Relaxed structures: TiSiC2

The Si and Ti atoms of TiSiC2 were arranged in different patterns on the sites that they share. All patterns used one cell of 16 atoms with 8 of these sites, and the atoms and the lattice relaxed.

TiSiC2 (Pm), Pm order with 67% unlike pairs, relaxed in PBEsol:
{"group": "Pm", "cell": {"a": 3.177, "b": 3.177, "c": 4.607, "beta": 90.04}, "sites": [["C", "1a", 0.9999, 0, 0.0202], ["C", "1b", 0.5002, 0.5, 0.4798], ["Si", "1b", 0, 0.5, 0.25], ["Ti", "1a", 0.4998, 0, 0.75]]}

TiSiC2 (Cm), Pm order with 50% unlike pairs, relaxed in PBEsol:
{"group": "Cm", "cell": {"a": 5.488, "b": 3.169, "c": 5.634, "beta": 108.94}, "sites": [["C", "2a", 0.0063, 0.5, 0.5189], ["C", "2a", 0.4945, 0.5, 0.9837], ["Si", "2a", 0.1251, 0.5, 0.8755], ["Ti", "2a", 0.124, 0, 0.3719]]}
